Relaxed structures: Mg2TiGeO6

In Mg2TiGeO6, every Ge atom was replaced by Si, Zr or Hf. Each began in the structure of Mg2TiGeO6, and the atoms and the lattice relaxed within its symmetry.

Mg2TiZrO6 (R3), relaxed in PBEsol (Quantum ESPRESSO):
{"group": "R3", "cell": {"a": 5.194, "c": 13.913}, "sites": [["Mg", "3a", 0, 0, 0.3553], ["Mg", "3a", 0, 0, 0.6453], ["O", "9b", 0.0394, 0.3429, 0.9149], ["O", "9b", 0.0421, 0.6723, 0.4196], ["Ti", "3a", 0, 0, 0.8555], ["Zr", "3a", 0, 0, 0.1401]]}
